Relaxed structures: Y5SnS4

Films of Y5SnS4 were cut with (001), (100) or (110) faces. Each has the bulk's composition, and bare surfaces. Indices refer to the conventional cell of the ordered crystal (I4/m). The in-plane lattice was held at the bulk's, and all atoms relaxed.

Y5SnS4 (I4/m), relaxed in PBEsol:
{"group": "I4/m", "cell": {"a": 8.866, "c": 5.625}, "sites": [["S", "8h", 0.1049, 0.6995, 0], ["Sn", "2b", 0, 0, 0.5], ["Y", "2a", 0, 0, 0], ["Y", "8h", 0.1039, 0.6872, 0.5]]}

Y5SnS4 (I4/m), relaxed in r2SCAN+D3(BJ)-ATM:
{"group": "I4/m", "cell": {"a": 8.953, "c": 5.679}, "sites": [["S", "8h", 0.1036, 0.6983, 0], ["Sn", "2b", 0, 0, 0.5], ["Y", "2a", 0, 0, 0], ["Y", "8h", 0.1041, 0.6897, 0.5]]}

The (001) surface of Y5SnS4 (I4/m), 11.2 Å film, relaxed in r2SCAN:
40
Lattice="8.9888 0 0 0 8.9888 0 0 0 21.4374" pbc="T T F"
Sn 0 0 5.838
S 5.366 1.81 6.462
S 1.81 3.622 6.462
S 7.179 5.366 6.462
S 3.622 7.179 6.462
Y 4.494 4.494 6.581
Y 2.729 0.929 6.663
Y 8.06 2.729 6.663
Y 0.929 6.26 6.663
Y 6.26 8.06 6.663
Y 0 0 9.092
S 2.708 0.93 9.325
Y 5.45 1.698 9.344
S 8.059 2.708 9.325
Y 1.698 3.539 9.344
Y 7.291 5.45 9.344
S 0.93 6.281 9.325
Y 3.539 7.291 9.344
S 6.281 8.059 9.325
Sn 4.494 4.494 9.415
Sn 0 0 12.023
Y 2.796 0.955 12.093
S 5.425 1.786 12.113
Y 8.033 2.796 12.093
S 1.786 3.564 12.113
S 7.203 5.425 12.113
Y 0.955 6.192 12.093
S 3.564 7.203 12.113
Y 6.192 8.033 12.093
Y 4.494 4.494 12.345
Y 5.423 1.766 14.775
Y 1.766 3.565 14.775
Y 7.223 5.423 14.775
Y 3.565 7.223 14.775
Y 0 0 14.857
S 2.684 0.872 14.975
S 8.117 2.684 14.975
S 0.872 6.305 14.975
S 6.305 8.117 14.975
Sn 4.494 4.494 15.599

The (001) surface of Y5SnS4 (I4/m), 11.2 Å film, relaxed in PBEsol:
40
Lattice="8.8663 0 0 0 8.8663 0 0 0 21.4374" pbc="T T F"
Sn 0 0 5.908
S 5.31 1.786 6.507
S 1.786 3.556 6.507
S 7.08 5.31 6.507
S 3.556 7.08 6.507
Y 4.433 4.433 6.614
Y 2.715 0.921 6.718
Y 7.946 2.715 6.718
Y 0.921 6.151 6.718
Y 6.151 7.946 6.718
Y 0 0 9.114
S 2.661 0.926 9.348
S 7.94 2.661 9.348
S 0.926 6.205 9.348
S 6.205 7.94 9.348
Y 5.373 1.658 9.361
Y 1.658 3.493 9.361
Sn 4.433 4.433 9.429
Y 7.208 5.373 9.361
Y 3.493 7.208 9.361
Sn 0 0 12.008
Y 2.775 0.94 12.076
S 5.359 1.772 12.09
Y 7.926 2.775 12.076
S 1.772 3.507 12.09
S 7.094 5.359 12.09
Y 0.94 6.091 12.076
S 3.507 7.094 12.09
Y 6.091 7.926 12.076
Y 4.433 4.433 12.324
Y 5.354 1.718 14.719
Y 1.718 3.512 14.719
Y 7.149 5.354 14.719
Y 3.512 7.149 14.719
Y 0 0 14.824
S 2.647 0.877 14.931
S 7.989 2.647 14.931
S 0.877 6.219 14.931
S 6.219 7.989 14.931
Sn 4.433 4.433 15.53

The (001) surface of Y5SnS4 (I4/m), 11.2 Å film, relaxed in r2SCAN+D3(BJ)-ATM:
40
Lattice="8.9533 0 0 0 8.9533 0 0 0 21.4374" pbc="T T F"
Sn 0 0 5.842
S 5.347 1.803 6.472
S 1.803 3.606 6.472
S 7.15 5.347 6.472
S 3.606 7.15 6.472
Y 4.477 4.477 6.589
Y 2.72 0.925 6.672
Y 8.029 2.72 6.672
Y 0.925 6.233 6.672
Y 6.233 8.029 6.672
Y 0 0 9.097
S 2.696 0.928 9.33
Y 5.427 1.69 9.349
S 8.026 2.696 9.33
Y 1.69 3.526 9.349
Y 7.264 5.427 9.349
S 0.928 6.258 9.33
Y 3.526 7.264 9.349
S 6.258 8.026 9.33
Sn 4.477 4.477 9.419
Sn 0 0 12.019
Y 2.787 0.95 12.088
S 5.404 1.781 12.108
Y 8.003 2.787 12.088
S 1.781 3.549 12.108
S 7.172 5.404 12.108
Y 0.95 6.166 12.088
S 3.549 7.172 12.108
Y 6.166 8.003 12.088
Y 4.477 4.477 12.341
Y 0 0 14.848
Y 5.401 1.757 14.766
Y 1.757 3.552 14.766
Y 7.197 5.401 14.766
Y 3.552 7.197 14.766
S 2.674 0.87 14.965
S 8.083 2.674 14.965
S 0.87 6.279 14.965
S 6.279 8.083 14.965
Sn 4.477 4.477 15.595

The (100) surface of Y5SnS4 (I4/m), 13.3 Å film, relaxed in r2SCAN:
30
Lattice="8.9888 0 0 0 5.7014 0 0 0 25.4058" pbc="T T F"
S 0.746 0 6.469
Y 0.858 2.851 6.767
S 7.273 2.851 7.316
Y 7.273 0 7.518
Sn 4.315 0 7.601
Y 4.608 2.851 8.377
Y 1.768 0 9.141
S 1.785 2.851 9.213
Y 8.02 2.851 9.961
S 8.076 0 10.065
Y 5.333 0 10.838
S 5.419 2.851 10.963
S 2.725 0 11.846
Y 2.794 2.851 11.767
Y 0 0 12.703
Sn 0 2.851 12.703
S 6.264 0 13.56
Y 6.195 2.851 13.639
S 3.569 2.851 14.443
Y 3.656 0 14.567
S 0.913 0 15.341
Y 0.969 2.851 15.445
S 7.203 2.851 16.192
Y 7.221 0 16.265
Y 4.381 2.851 17.029
Sn 4.674 0 17.804
Y 1.715 0 17.887
S 1.715 2.851 18.09
Y 8.13 2.851 18.639
S 8.243 0 18.937

The (100) surface of Y5SnS4 (I4/m), 13.3 Å film, relaxed in PBEsol:
30
Lattice="8.8663 0 0 0 5.6248 0 0 0 25.4058" pbc="T T F"
S 0.765 0 6.547
Y 0.849 2.812 6.849
S 7.148 2.812 7.37
Sn 4.233 0 7.639
Y 7.187 0 7.578
Y 4.529 2.812 8.438
Y 1.719 0 9.221
S 1.772 2.812 9.273
Y 7.916 2.812 9.977
S 7.952 0 10.104
Y 5.261 0 10.905
S 5.357 2.812 10.972
Y 2.78 2.812 11.79
S 2.676 0 11.86
Y 0 0 12.703
Sn 0 2.812 12.703
S 6.19 0 13.546
Y 6.086 2.812 13.616
S 3.51 2.812 14.434
Y 3.606 0 14.501
S 0.915 0 15.302
Y 0.95 2.812 15.429
S 7.095 2.812 16.133
Y 7.147 0 16.185
Y 4.337 2.812 16.968
Y 1.679 0 17.828
Sn 4.633 0 17.767
S 1.719 2.812 18.035
Y 8.018 2.812 18.557
S 8.101 0 18.858

The (100) surface of Y5SnS4 (I4/m), 13.3 Å film, relaxed in r2SCAN+D3(BJ)-ATM:
30
Lattice="8.9533 0 0 0 5.6786 0 0 0 25.4058" pbc="T T F"
S 0.75 0 6.483
Y 0.871 2.839 6.781
S 7.248 2.839 7.328
Y 7.245 0 7.529
Sn 4.291 0 7.604
Y 4.584 2.839 8.39
Y 1.76 0 9.162
S 1.78 2.839 9.23
Y 7.99 2.839 9.968
S 8.043 0 10.073
Y 5.311 0 10.846
S 5.4 2.839 10.966
Y 2.786 2.839 11.774
S 2.713 0 11.852
Y 0 0 12.703
Sn 0 2.839 12.703
S 6.24 0 13.553
Y 6.167 2.839 13.632
S 3.554 2.839 14.439
Y 3.642 0 14.559
S 0.91 0 15.333
Y 0.964 2.839 15.437
Y 7.193 0 16.244
S 7.173 2.839 16.176
Y 4.369 2.839 17.015
Sn 4.662 0 17.802
Y 1.708 0 17.876
S 1.706 2.839 18.078
Y 8.083 2.839 18.625
S 8.203 0 18.923

The (110) surface of Y5SnS4 (I4/m), 12.5 Å film, relaxed in r2SCAN:
20
Lattice="6.966 0.0005 0 -2.3335 5.2019 0 0 0 24.4933" pbc="T T F"
S 0.179 3.205 6.39
Y 1.466 0.658 6.609
S 3.521 1.579 7.865
Y 2.131 4.08 8.004
Sn 0.022 0.01 8.955
Y 5.798 2.601 9.067
Y 2.384 1.07 10.441
S 1.16 3.645 10.427
S 4.662 2.091 11.602
Y 3.477 4.684 11.674
Y -0.011 3.119 12.82
S 1.137 0.51 12.892
Y 3.415 1.532 14.053
S 2.305 4.158 14.066
Y 0.001 0.001 15.426
Sn 5.777 2.592 15.539
Y 1.335 3.723 16.489
S 2.279 1.022 16.628
Y 4.333 1.944 17.885
S 3.287 4.599 18.104

The (110) surface of Y5SnS4 (I4/m), 12.5 Å film, relaxed in PBEsol:
20
Lattice="6.8713 0 0 -2.3022 5.1321 0 0 0 24.4933" pbc="T T F"
S 0.146 3.148 6.459
Y 1.45 0.65 6.663
S 3.484 1.563 7.913
Y 2.089 4.019 8.045
Sn 0.022 0.01 8.995
Y -1.145 2.569 9.125
S 1.145 3.596 10.442
Y 2.366 1.061 10.468
S 4.607 2.067 11.615
Y 3.416 4.615 11.694
Y 0.002 3.083 12.8
S 1.113 0.499 12.879
Y 3.355 1.505 14.025
S 2.273 4.102 14.052
Y 4.563 5.129 15.369
Sn 5.698 2.556 15.498
Y 1.329 3.679 16.449
S 2.236 1.003 16.581
Y 4.27 1.916 17.83
S 3.272 4.55 18.034

The (110) surface of Y5SnS4 (I4/m), 12.5 Å film, relaxed in r2SCAN+D3(BJ)-ATM:
20
Lattice="6.9385 0.0006 0 -2.3242 5.1811 0 0 0 24.4933" pbc="T T F"
S 0.169 3.188 6.399
Y 1.454 0.652 6.616
S 3.507 1.573 7.874
Y 2.122 4.064 8.011
Sn 0.022 0.01 8.965
Y 5.775 2.59 9.084
Y 2.376 1.066 10.447
S 1.156 3.631 10.431
S 4.644 2.083 11.606
Y 3.461 4.665 11.676
Y -0.009 3.108 12.817
S 1.132 0.508 12.887
Y 3.4 1.525 14.046
S 2.296 4.142 14.062
Y 0.002 0.001 15.41
Sn 5.754 2.581 15.528
Y 1.33 3.709 16.482
S 2.269 1.018 16.62
Y 4.322 1.939 17.877
S 3.283 4.585 18.095
